Relaxed structures: Fe2CoPt2Ni3

Hydrostatic pressure was applied to Fe2CoPt2Ni3. The atoms and the lattice relaxed at each pressure.

Fe2CoPt2Ni3 (Pmmm), spin-polarized, relaxed in r2SCAN (VASP):
{"group": "Pmmm", "cell": {"a": 3.644, "b": 3.696, "c": 7.3}, "sites": [["Co", "1d", 0.5, 0, 0.5], ["Fe", "2q", 0, 0, 0.2513], ["Ni", "1b", 0.5, 0, 0], ["Ni", "2t", 0.5, 0.5, 0.2486], ["Pt", "1e", 0, 0.5, 0], ["Pt", "1g", 0, 0.5, 0.5]]}

Fe2CoPt2Ni3 (Pmmm), at 4 GPa, spin-polarized, relaxed in r2SCAN (VASP):
{"group": "Pmmm", "cell": {"a": 3.62, "b": 3.677, "c": 7.258}, "sites": [["Co", "1d", 0.5, 0, 0.5], ["Fe", "2q", 0, 0, 0.2513], ["Ni", "1b", 0.5, 0, 0], ["Ni", "2t", 0.5, 0.5, 0.2487], ["Pt", "1e", 0, 0.5, 0], ["Pt", "1g", 0, 0.5, 0.5]]}

Fe2CoPt2Ni3 (Pmmm), at 4 GPa, spin-polarized, relaxed in PBEsol (VASP):
{"group": "Pmmm", "cell": {"a": 3.581, "b": 3.646, "c": 7.192}, "sites": [["Co", "1d", 0.5, 0, 0.5], ["Fe", "2q", 0, 0, 0.2518], ["Ni", "1b", 0.5, 0, 0], ["Ni", "2t", 0.5, 0.5, 0.2503], ["Pt", "1e", 0, 0.5, 0], ["Pt", "1g", 0, 0.5, 0.5]]}

Fe2CoPt2Ni3 (Pmmm), at 8 GPa, spin-polarized, relaxed in r2SCAN (VASP):
{"group": "Pmmm", "cell": {"a": 3.598, "b": 3.659, "c": 7.218}, "sites": [["Co", "1d", 0.5, 0, 0.5], ["Fe", "2q", 0, 0, 0.2512], ["Ni", "1b", 0.5, 0, 0], ["Ni", "2t", 0.5, 0.5, 0.2489], ["Pt", "1e", 0, 0.5, 0], ["Pt", "1g", 0, 0.5, 0.5]]}

Fe2CoPt2Ni3 (Pmmm), at 8 GPa, spin-polarized, relaxed in PBEsol (VASP):
{"group": "Pmmm", "cell": {"a": 3.562, "b": 3.628, "c": 7.156}, "sites": [["Co", "1d", 0.5, 0, 0.5], ["Fe", "2q", 0, 0, 0.2517], ["Ni", "1b", 0.5, 0, 0], ["Ni", "2t", 0.5, 0.5, 0.2503], ["Pt", "1e", 0, 0.5, 0], ["Pt", "1g", 0, 0.5, 0.5]]}

Fe2CoPt2Ni3 (Pmmm), at 16 GPa, spin-polarized, relaxed in r2SCAN (VASP):
{"group": "Pmmm", "cell": {"a": 3.561, "b": 3.627, "c": 7.145}, "sites": [["Co", "1d", 0.5, 0, 0.5], ["Fe", "2q", 0, 0, 0.2512], ["Ni", "1b", 0.5, 0, 0], ["Ni", "2t", 0.5, 0.5, 0.2491], ["Pt", "1e", 0, 0.5, 0], ["Pt", "1g", 0, 0.5, 0.5]]}

Fe2CoPt2Ni3 (Pmmm), at 16 GPa, spin-polarized, relaxed in PBEsol (VASP):
{"group": "Pmmm", "cell": {"a": 3.529, "b": 3.595, "c": 7.089}, "sites": [["Co", "1d", 0.5, 0, 0.5], ["Fe", "2q", 0, 0, 0.2516], ["Ni", "1b", 0.5, 0, 0], ["Ni", "2t", 0.5, 0.5, 0.2504], ["Pt", "1e", 0, 0.5, 0], ["Pt", "1g", 0, 0.5, 0.5]]}
